Computed properties of SnSi2C3 (P63mc)

The starting structure is that of SiC (P6_3mc), with 1/3 of the Si replaced by Sn in one ordered arrangement.

VASP relaxed the cell in r2SCAN, with PBE PAW potentials (C, Si, Sn_d), a 520 eV cutoff, Gaussian smearing of 0.02 eV. That geometry also served for the hybrid HSE06@PBE (GPAW). A copy was also relaxed with PBEsol (VASP).

Computing times, on virtual CPUs of a shared Intel Xeon server
Method | k-points | One run
r2SCAN (VASP) | 9×9×2 | not given
r2SCAN (GPAW) | 9×9×2 | 5 min on 2 CPUs
PBEsol (VASP) | 9×9×2 | not given
GLLB-SC (GPAW) | 9×9×2 | 82 s on 2 CPUs
HSE06@PBE (GPAW) | 5×5×1 | 61 s on 2 CPUs
One run is the wall time to compute the 12-atom cell from scratch, at fixed geometry with those k-points, plus any analysis of its bands, orbitals and charges, which differs between methods.

The formation energy's elemental references include diamond-cubic C. The hardness isn't simulated, but is estimated as 0.151 times the shear modulus, by Teter's empirical rule. In tests on known covalent crystals, that was typically within 20% of the measured hardness, and at times 50% off. It leaves out the hardening of real samples by alloying, dopants and other defects.

Band gap (eV): r2SCAN gives 1.36, HSE06@PBE gives 1.89, PBEsol gives 0.95
Formation energy (eV/atom): r2SCAN gives 0.156, PBEsol gives 0.216
Volume per atom (Å³): r2SCAN gives 12.16, PBEsol gives 12.12
Mean static permittivity: PBEsol gives 11.6
Bulk modulus (GPa): r2SCAN gives 188, PBEsol gives 184
Vickers hardness estimate (GPa): r2SCAN gives 21.7, PBEsol gives 20.2

In r2SCAN the gap is indirect; the valence edge is mainly C p.

At 0 K, PBEsol finds no imaginary vibration at the zone centre. In r2SCAN it is unstable against its elements.

The crystal is hexagonal, P63mc (No. 186), with a = 3.242 Å, c = 16.042 Å. Its sites are C 2a (0, 0, 0.3886), 2b (2/3, 1/3, 0.1959), 2b (1/3, 2/3, 0.0421); Si 2b (1/3, 2/3, 0.1596), 2a (0, 0, 0.0039); Sn 2b (2/3, 1/3, 0.3331). Si has 4 C at 1.85 to 1.97 Å; Sn has 4 C at 2.07 to 2.20 Å.